Relaxed structures: TaNbRu4Co2

In TaNbRu4Co2, every Ta atom was replaced by Al, Ti, Mo or W. Each began in the structure of TaNbRu4Co2, and the atoms and the lattice relaxed within its symmetry.

TaNbRu4Co2 (Pmm2), relaxed in PBEsol (VASP):
{"group": "Pmm2", "cell": {"a": 3.768, "b": 3.803, "c": 7.499}, "sites": [["Co", "1c", 0.5, 0, 0.2442], ["Co", "1d", 0.5, 0.5, 0.0056], ["Nb", "1a", 0, 0, 0.0062], ["Ru", "1b", 0, 0.5, 0.2442], ["Ru", "1b", 0, 0.5, 0.7569], ["Ru", "1c", 0.5, 0, 0.7566], ["Ru", "1d", 0.5, 0.5, 0.4916], ["Ta", "1a", 0, 0, 0.4948]]}

AlNbRu4Co2 (Pmm2), relaxed in PBEsol (VASP):
{"group": "Pmm2", "cell": {"a": 3.71, "b": 3.732, "c": 7.542}, "sites": [["Al", "1a", 0, 0, 0.4929], ["Co", "1c", 0.5, 0, 0.247], ["Co", "1d", 0.5, 0.5, 0.0071], ["Nb", "1a", 0, 0, 0.0068], ["Ru", "1b", 0, 0.5, 0.2495], ["Ru", "1b", 0, 0.5, 0.754], ["Ru", "1c", 0.5, 0, 0.7508], ["Ru", "1d", 0.5, 0.5, 0.4918]]}

TiNbRu4Co2 (Pmm2), relaxed in PBEsol (VASP):
{"group": "Pmm2", "cell": {"a": 3.734, "b": 3.757, "c": 7.493}, "sites": [["Co", "1c", 0.5, 0, 0.2459], ["Co", "1d", 0.5, 0.5, 0.006], ["Nb", "1a", 0, 0, 0.0072], ["Ru", "1b", 0, 0.5, 0.2483], ["Ru", "1b", 0, 0.5, 0.7542], ["Ru", "1c", 0.5, 0, 0.7536], ["Ru", "1d", 0.5, 0.5, 0.4906], ["Ti", "1a", 0, 0, 0.4941]]}

MoNbRu4Co2 (Pmm2), relaxed in PBEsol (VASP):
{"group": "Pmm2", "cell": {"a": 3.756, "b": 3.77, "c": 7.451}, "sites": [["Co", "1c", 0.5, 0, 0.2498], ["Co", "1d", 0.5, 0.5, 0.005], ["Mo", "1a", 0, 0, 0.4956], ["Nb", "1a", 0, 0, 0.0067], ["Ru", "1b", 0, 0.5, 0.2492], ["Ru", "1b", 0, 0.5, 0.7509], ["Ru", "1c", 0.5, 0, 0.7502], ["Ru", "1d", 0.5, 0.5, 0.4925]]}

WNbRu4Co2 (Pmm2), relaxed in PBEsol (VASP):
{"group": "Pmm2", "cell": {"a": 3.762, "b": 3.778, "c": 7.456}, "sites": [["Co", "1c", 0.5, 0, 0.2499], ["Co", "1d", 0.5, 0.5, 0.0052], ["Nb", "1a", 0, 0, 0.0063], ["Ru", "1b", 0, 0.5, 0.2485], ["Ru", "1b", 0, 0.5, 0.7515], ["Ru", "1c", 0.5, 0, 0.7508], ["Ru", "1d", 0.5, 0.5, 0.4925], ["W", "1a", 0, 0, 0.4954]]}
